Relaxed structures: Mo2SnS6

In Mo2SnS6, one S atom in 24 (site 5 of 6) was replaced by P, Cl or Te. All runs used one cell of 36 atoms, in which the atoms and the lattice relaxed.

Mo2SnS6 (P3m1), relaxed in rVV10 (our DFT code):
{"group": "P3m1", "cell": {"a": 3.365, "c": 18.332}, "sites": [["Mo", "1a", 0, 0, 0.3306], ["Mo", "1b", "1/3", "2/3", 0.0037], ["S", "1a", 0, 0, 0.0871], ["S", "1a", 0, 0, 0.9201], ["S", "1b", "1/3", "2/3", 0.5752], ["S", "1b", "1/3", "2/3", 0.7576], ["S", "1c", "2/3", "1/3", 0.2471], ["S", "1c", "2/3", "1/3", 0.4141], ["Sn", "1c", "2/3", "1/3", 0.6665]]}

Mo2SnS6 (P3m1), relaxed in vdW-DF3-opt2 (Quantum ESPRESSO):
{"group": "P3m1", "cell": {"a": 3.314, "c": 18.128}, "sites": [["Mo", "1a", 0, 0, 0.3305], ["Mo", "1b", "1/3", "2/3", 0.0038], ["S", "1a", 0, 0, 0.0876], ["S", "1a", 0, 0, 0.9198], ["S", "1b", "1/3", "2/3", 0.5746], ["S", "1b", "1/3", "2/3", 0.7582], ["S", "1c", "2/3", "1/3", 0.2466], ["S", "1c", "2/3", "1/3", 0.4144], ["Sn", "1c", "2/3", "1/3", 0.6664]]}

Mo2SnS6 (P3m1), relaxed in r2SCAN+D3(BJ)+SOC (our DFT code):
{"group": "P3m1", "cell": {"a": 3.309, "c": 18.365}, "sites": [["Mo", "1a", 0, 0, 0.3306], ["Mo", "1b", "1/3", "2/3", 0.0031], ["S", "1a", 0, 0, 0.0854], ["S", "1a", 0, 0, 0.9207], ["S", "1b", "1/3", "2/3", 0.578], ["S", "1b", "1/3", "2/3", 0.7562], ["S", "1c", "2/3", "1/3", 0.2482], ["S", "1c", "2/3", "1/3", 0.4128], ["Sn", "1c", "2/3", "1/3", 0.6671]]}

Mo2SnS6 (P3m1), relaxed in HSE06+D3(BJ) (our DFT code):
{"group": "P3m1", "cell": {"a": 3.258, "c": 17.672}, "sites": [["Mo", "1a", 0, 0, 0.9965], ["Mo", "1c", "2/3", "1/3", 0.6695], ["S", "1a", 0, 0, 0.241], ["S", "1a", 0, 0, 0.4255], ["S", "1b", "1/3", "2/3", 0.5845], ["S", "1b", "1/3", "2/3", 0.7546], ["S", "1c", "2/3", "1/3", 0.0817], ["S", "1c", "2/3", "1/3", 0.9115], ["Sn", "1b", "1/3", "2/3", 0.3332]]}

P substituting for S (site 5 of 6) in Mo2SnS6 (P3m1), 1 in 24, relaxed in r2SCAN+D3(BJ) (our DFT code):
{"group": "P3m1", "cell": {"a": 6.635, "c": 18.174}, "sites": [["Mo", "1b", "1/3", "2/3", 0.0066], ["Mo", "1c", "2/3", "1/3", 0.3268], ["Mo", "3d", 0.1667, 0.3334, 0.3279], ["Mo", "3d", 0.3332, 0.1666, 0.0062], ["P", "1a", 0, 0, 0.2453], ["S", "1a", 0, 0, 0.4106], ["S", "1b", "1/3", "2/3", 0.5764], ["S", "1b", "1/3", "2/3", 0.7565], ["S", "1c", "2/3", "1/3", 0.0889], ["S", "1c", "2/3", "1/3", 0.9231], ["S", "3d", 0.0011, 0.5005, 0.2453], ["S", "3d", 0.1658, 0.3317, 0.0892], ["S", "3d", 0.1669, 0.3338, 0.9232], ["S", "3d", 0.3328, 0.1664, 0.5768], ["S", "3d", 0.3338, 0.1669, 0.7568], ["S", "3d", 0.5019, 0.0037, 0.4103], ["Sn", "1a", 0, 0, 0.6671], ["Sn", "3d", 0.5, 0.0001, 0.6664]]}

P substituting for S (site 5 of 6) in Mo2SnS6 (P3m1), 1 in 24, relaxed in rVV10 (our DFT code):
{"group": "P3m1", "cell": {"a": 6.743, "c": 18.216}, "sites": [["Mo", "1b", "1/3", "2/3", 0.0055], ["Mo", "1c", "2/3", "1/3", 0.328], ["Mo", "3d", 0.1667, 0.3333, 0.3293], ["Mo", "3d", 0.3333, 0.1666, 0.0052], ["P", "1a", 0, 0, 0.2458], ["S", "1a", 0, 0, 0.4129], ["S", "1b", "1/3", "2/3", 0.5741], ["S", "1b", "1/3", "2/3", 0.7576], ["S", "1c", "2/3", "1/3", 0.0888], ["S", "1c", "2/3", "1/3", 0.9211], ["S", "3d", 0.001, 0.5005, 0.2457], ["S", "3d", 0.1659, 0.3318, 0.089], ["S", "3d", 0.1669, 0.3338, 0.9212], ["S", "3d", 0.3322, 0.1661, 0.5749], ["S", "3d", 0.3345, 0.1672, 0.7584], ["S", "3d", 0.5019, 0.0038, 0.4126], ["Sn", "1a", 0, 0, 0.6675], ["Sn", "3d", 0.5, 0.0001, 0.666]]}

P substituting for S (site 5 of 6) in Mo2SnS6 (P3m1), 1 in 24, relaxed in vdW-DF3-opt2 (Quantum ESPRESSO):
{"group": "P3m1", "cell": {"a": 6.639, "c": 17.983}, "sites": [["Mo", "1b", "1/3", "2/3", 0.0064], ["Mo", "1c", "2/3", "1/3", 0.3272], ["Mo", "3d", 0.1669, 0.3338, 0.3284], ["Mo", "3d", 0.3332, 0.1666, 0.006], ["P", "1a", 0, 0, 0.2438], ["S", "1a", 0, 0, 0.4124], ["S", "1b", "1/3", "2/3", 0.5732], ["S", "1b", "1/3", "2/3", 0.7582], ["S", "1c", "2/3", "1/3", 0.0902], ["S", "1c", "2/3", "1/3", 0.9214], ["S", "3d", 0.0012, 0.5006, 0.2443], ["S", "3d", 0.1657, 0.3314, 0.0905], ["S", "3d", 0.167, 0.3339, 0.9215], ["S", "3d", 0.3318, 0.1659, 0.5742], ["S", "3d", 0.3349, 0.1674, 0.7593], ["S", "3d", 0.5019, 0.0037, 0.4124], ["Sn", "1a", 0, 0, 0.6678], ["Sn", "3d", 0.5, 0.0001, 0.6659]]}

P substituting for S (site 5 of 6) in Mo2SnS6 (P3m1), 1 in 24, relaxed in r2SCAN+D3(BJ)+SOC (our DFT code):
{"group": "P3m1", "cell": {"a": 6.633, "c": 18.178}, "sites": [["Mo", "1b", "1/3", "2/3", 0.0066], ["Mo", "1c", "2/3", "1/3", 0.3268], ["Mo", "3d", 0.1667, 0.3334, 0.3279], ["Mo", "3d", 0.3332, 0.1666, 0.0062], ["P", "1a", 0, 0, 0.2452], ["S", "1a", 0, 0, 0.4106], ["S", "1b", "1/3", "2/3", 0.5764], ["S", "1b", "1/3", "2/3", 0.7565], ["S", "1c", "2/3", "1/3", 0.0889], ["S", "1c", "2/3", "1/3", 0.9231], ["S", "3d", 0.001, 0.5005, 0.2453], ["S", "3d", 0.1659, 0.3317, 0.0892], ["S", "3d", 0.1669, 0.3338, 0.9232], ["S", "3d", 0.3328, 0.1664, 0.5768], ["S", "3d", 0.3338, 0.1669, 0.7568], ["S", "3d", 0.5019, 0.0037, 0.4103], ["Sn", "1a", 0, 0, 0.6671], ["Sn", "3d", 0.5, 0.0001, 0.6664]]}

P substituting for S (site 5 of 6) in Mo2SnS6 (P3m1), 1 in 24, relaxed in HSE06+D3(BJ) (our DFT code):
{"group": "P3m1", "cell": {"a": 6.534, "c": 17.452}, "sites": [["Mo", "1b", "1/3", "2/3", 0.0072], ["Mo", "1c", "2/3", "1/3", 0.3276], ["Mo", "3d", 0.1669, 0.3339, 0.3286], ["Mo", "3d", 0.3332, 0.1666, 0.0065], ["P", "1a", 0, 0, 0.2421], ["S", "1a", 0, 0, 0.4137], ["S", "1b", "1/3", "2/3", 0.5723], ["S", "1b", "1/3", "2/3", 0.7588], ["S", "1c", "2/3", "1/3", 0.0919], ["S", "1c", "2/3", "1/3", 0.9202], ["S", "3d", 0.0013, 0.5006, 0.243], ["S", "3d", 0.1653, 0.3306, 0.0923], ["S", "3d", 0.1671, 0.3342, 0.9204], ["S", "3d", 0.3326, 0.1663, 0.5729], ["S", "3d", 0.3339, 0.167, 0.7593], ["S", "3d", 0.5018, 0.0035, 0.4138], ["Sn", "1a", 0, 0, 0.6665], ["Sn", "3d", 0.5, 0, 0.6657]]}

Cl substituting for S (site 5 of 6) in Mo2SnS6 (P3m1), 1 in 24, relaxed in r2SCAN+D3(BJ) (our DFT code):
{"group": "P3m1", "cell": {"a": 6.641, "c": 18.329}, "sites": [["Cl", "1a", 0, 0, 0.2451], ["Mo", "1b", "1/3", "2/3", 0.0034], ["Mo", "1c", "2/3", "1/3", 0.3327], ["Mo", "3d", 0.1704, 0.3408, 0.3316], ["Mo", "3d", 0.3335, 0.1667, 0.0033], ["S", "1a", 0, 0, 0.4108], ["S", "1b", "1/3", "2/3", 0.5768], ["S", "1b", "1/3", "2/3", 0.7554], ["S", "1c", "2/3", "1/3", 0.0855], ["S", "1c", "2/3", "1/3", 0.9208], ["S", "3d", 0.0032, 0.5016, 0.4143], ["S", "3d", "1/6", 0.3333, 0.0855], ["S", "3d", 0.1667, 0.3334, 0.9209], ["S", "3d", 0.3335, 0.1667, 0.7554], ["S", "3d", 0.3337, 0.1669, 0.5764], ["S", "3d", 0.5004, 0.0008, 0.2505], ["Sn", "1a", 0, 0, 0.6659], ["Sn", "3d", 0.5001, 0.0003, 0.6661]]}

Cl substituting for S (site 5 of 6) in Mo2SnS6 (P3m1), 1 in 24, relaxed in rVV10 (our DFT code):
{"group": "P3m1", "cell": {"a": 6.752, "c": 18.319}, "sites": [["Cl", "1a", 0, 0, 0.2438], ["Mo", "1b", "1/3", "2/3", 0.0035], ["Mo", "1c", "2/3", "1/3", 0.3331], ["Mo", "3d", 0.1705, 0.3409, 0.3319], ["Mo", "3d", 0.3335, 0.1667, 0.0033], ["S", "1a", 0, 0, 0.4121], ["S", "1b", "1/3", "2/3", 0.5748], ["S", "1b", "1/3", "2/3", 0.7571], ["S", "1c", "2/3", "1/3", 0.0867], ["S", "1c", "2/3", "1/3", 0.9197], ["S", "3d", 0.0033, 0.5017, 0.4158], ["S", "3d", 0.1667, 0.3334, 0.9198], ["S", "3d", 0.1667, 0.3334, 0.0866], ["S", "3d", 0.3331, 0.1666, 0.7569], ["S", "3d", 0.3341, 0.167, 0.5741], ["S", "3d", 0.5003, 0.0007, 0.2496], ["Sn", "1a", 0, 0, 0.6652], ["Sn", "3d", 0.5001, 0.0002, 0.6659]]}

Cl substituting for S (site 5 of 6) in Mo2SnS6 (P3m1), 1 in 24, relaxed in vdW-DF3-opt2 (Quantum ESPRESSO):
{"group": "P3m1", "cell": {"a": 6.646, "c": 18.132}, "sites": [["Cl", "1a", 0, 0, 0.2448], ["Mo", "1b", "1/3", "2/3", 0.0035], ["Mo", "1c", "2/3", "1/3", 0.3333], ["Mo", "3d", 0.1701, 0.3402, 0.3322], ["Mo", "3d", 0.3335, 0.1667, 0.0033], ["S", "1a", 0, 0, 0.4133], ["S", "1b", "1/3", "2/3", 0.5739], ["S", "1b", "1/3", "2/3", 0.7575], ["S", "1c", "2/3", "1/3", 0.087], ["S", "1c", "2/3", "1/3", 0.9193], ["S", "3d", 0.0033, 0.5016, 0.4165], ["S", "3d", 0.1666, 0.3333, 0.0869], ["S", "3d", 0.1667, 0.3335, 0.9194], ["S", "3d", 0.3328, 0.1664, 0.757], ["S", "3d", 0.3342, 0.1671, 0.5731], ["S", "3d", 0.5004, 0.0008, 0.2495], ["Sn", "1a", 0, 0, 0.6647], ["Sn", "3d", 0.5001, 0.0002, 0.6656]]}

Cl substituting for S (site 5 of 6) in Mo2SnS6 (P3m1), 1 in 24, relaxed in r2SCAN+D3(BJ)+SOC (our DFT code):
{"group": "P3m1", "cell": {"a": 6.64, "c": 18.335}, "sites": [["Cl", "1a", 0, 0, 0.245], ["Mo", "1b", "1/3", "2/3", 0.0034], ["Mo", "1c", "2/3", "1/3", 0.3327], ["Mo", "3d", 0.1703, 0.3406, 0.3316], ["Mo", "3d", 0.3335, 0.1667, 0.0032], ["S", "1a", 0, 0, 0.4108], ["S", "1b", "1/3", "2/3", 0.577], ["S", "1b", "1/3", "2/3", 0.7553], ["S", "1c", "2/3", "1/3", 0.0855], ["S", "1c", "2/3", "1/3", 0.9208], ["S", "3d", 0.0033, 0.5017, 0.4143], ["S", "3d", 0.1667, 0.3333, 0.0854], ["S", "3d", 0.1667, 0.3334, 0.9209], ["S", "3d", 0.3336, 0.1668, 0.7554], ["S", "3d", 0.3339, 0.167, 0.5765], ["S", "3d", 0.5004, 0.0008, 0.2505], ["Sn", "1a", 0, 0, 0.6659], ["Sn", "3d", 0.5002, 0.0004, 0.6661]]}

Te substituting for S (site 5 of 6) in Mo2SnS6 (P3m1), 1 in 24, relaxed in r2SCAN+D3(BJ) (our DFT code):
{"group": "P3m1", "cell": {"a": 6.646, "c": 18.568}, "sites": [["Mo", "1b", "1/3", "2/3", 0.9981], ["Mo", "1c", "2/3", "1/3", 0.3358], ["Mo", "3d", 0.1706, 0.3411, 0.3362], ["Mo", "3d", 0.3335, 0.1668, 0.9995], ["S", "1a", 0, 0, 0.4139], ["S", "1b", "1/3", "2/3", 0.579], ["S", "1b", "1/3", "2/3", 0.755], ["S", "1c", "2/3", "1/3", 0.0811], ["S", "1c", "2/3", "1/3", 0.9184], ["S", "3d", 0.0004, 0.5002, 0.2547], ["S", "3d", 0.166, 0.3321, 0.9178], ["S", "3d", 0.1681, 0.3362, 0.0801], ["S", "3d", 0.3326, 0.1663, 0.5794], ["S", "3d", 0.334, 0.167, 0.7554], ["S", "3d", 0.501, 0.002, 0.4178], ["Sn", "1a", 0, 0, 0.6678], ["Sn", "3d", 0.5, 0.0001, 0.667], ["Te", "1a", 0, 0, 0.2352]]}

Te substituting for S (site 5 of 6) in Mo2SnS6 (P3m1), 1 in 24, relaxed in rVV10 (our DFT code):
{"group": "P3m1", "cell": {"a": 6.759, "c": 18.546}, "sites": [["Mo", "1b", "1/3", "2/3", 0.9981], ["Mo", "1c", "2/3", "1/3", 0.336], ["Mo", "3d", 0.1708, 0.3416, 0.3367], ["Mo", "3d", 0.3336, 0.1668, 0.9997], ["S", "1a", 0, 0, 0.4151], ["S", "1b", "1/3", "2/3", 0.5762], ["S", "1b", "1/3", "2/3", 0.7561], ["S", "1c", "2/3", "1/3", 0.0826], ["S", "1c", "2/3", "1/3", 0.9174], ["S", "3d", 0.0005, 0.5003, 0.2539], ["S", "3d", 0.166, 0.3319, 0.9167], ["S", "3d", 0.1683, 0.3365, 0.0813], ["S", "3d", 0.3313, 0.1656, 0.5772], ["S", "3d", 0.3351, 0.1676, 0.7571], ["S", "3d", 0.5011, 0.0022, 0.4193], ["Sn", "1a", 0, 0, 0.6684], ["Sn", "3d", 0.5, 0, 0.6663], ["Te", "1a", 0, 0, 0.2339]]}

Te substituting for S (site 5 of 6) in Mo2SnS6 (P3m1), 1 in 24, relaxed in vdW-DF3-opt2 (Quantum ESPRESSO):
{"group": "P3m1", "cell": {"a": 6.656, "c": 18.351}, "sites": [["Mo", "1b", "1/3", "2/3", 0.998], ["Mo", "1c", "2/3", "1/3", 0.336], ["Mo", "3d", 0.1707, 0.3413, 0.3367], ["Mo", "3d", 0.3335, 0.1668, 0.9998], ["S", "1a", 0, 0, 0.4157], ["S", "1b", "1/3", "2/3", 0.5752], ["S", "1b", "1/3", "2/3", 0.7562], ["S", "1c", "2/3", "1/3", 0.0829], ["S", "1c", "2/3", "1/3", 0.9171], ["S", "3d", 0.0006, 0.5003, 0.2536], ["S", "3d", 0.1659, 0.3317, 0.9163], ["S", "3d", 0.1684, 0.3367, 0.0816], ["S", "3d", 0.3304, 0.1652, 0.5767], ["S", "3d", 0.3361, 0.1681, 0.7577], ["S", "3d", 0.501, 0.0021, 0.4197], ["Sn", "1a", 0, 0, 0.6692], ["Sn", "3d", 0.5, 0, 0.666], ["Te", "1a", 0, 0, 0.2333]]}

Te substituting for S (site 5 of 6) in Mo2SnS6 (P3m1), 1 in 24, relaxed in r2SCAN+D3(BJ)+SOC (our DFT code):
{"group": "P3m1", "cell": {"a": 6.645, "c": 18.576}, "sites": [["Mo", "1b", "1/3", "2/3", 0.9981], ["Mo", "1c", "2/3", "1/3", 0.3358], ["Mo", "3d", 0.1706, 0.3412, 0.3363], ["Mo", "3d", 0.3335, 0.1668, 0.9995], ["S", "1a", 0, 0, 0.4139], ["S", "1b", "1/3", "2/3", 0.5791], ["S", "1b", "1/3", "2/3", 0.755], ["S", "1c", "2/3", "1/3", 0.0811], ["S", "1c", "2/3", "1/3", 0.9183], ["S", "3d", 0.0004, 0.5002, 0.2547], ["S", "3d", 0.166, 0.3321, 0.9178], ["S", "3d", 0.1681, 0.3362, 0.0801], ["S", "3d", 0.3325, 0.1662, 0.5794], ["S", "3d", 0.3341, 0.167, 0.7553], ["S", "3d", 0.501, 0.002, 0.4178], ["Sn", "1a", 0, 0, 0.6678], ["Sn", "3d", 0.5, 0, 0.667], ["Te", "1a", 0, 0, 0.2353]]}

Te substituting for S (site 5 of 6) in Mo2SnS6 (P3m1), 1 in 24, relaxed in HSE06+D3(BJ) (our DFT code):
{"group": "P3m1", "cell": {"a": 6.54, "c": 17.854}, "sites": [["Mo", "1b", "1/3", "2/3", 0.9986], ["Mo", "1c", "2/3", "1/3", 0.335], ["Mo", "3d", 0.1704, 0.3409, 0.3358], ["Mo", "3d", 0.3336, 0.1668, 0.0006], ["S", "1a", 0, 0, 0.4165], ["S", "1b", "1/3", "2/3", 0.5752], ["S", "1b", "1/3", "2/3", 0.7576], ["S", "1c", "2/3", "1/3", 0.0852], ["S", "1c", "2/3", "1/3", 0.9166], ["S", "3d", 0.0008, 0.5004, 0.2511], ["S", "3d", 0.1657, 0.3314, 0.9158], ["S", "3d", 0.1687, 0.3375, 0.0838], ["S", "3d", 0.3317, 0.1658, 0.576], ["S", "3d", 0.3348, 0.1674, 0.7583], ["S", "3d", 0.5011, 0.0023, 0.42], ["Sn", "1a", 0, 0, 0.6681], ["Sn", "3d", 0.5, 0.0001, 0.6665], ["Te", "1a", 0, 0, 0.2318]]}
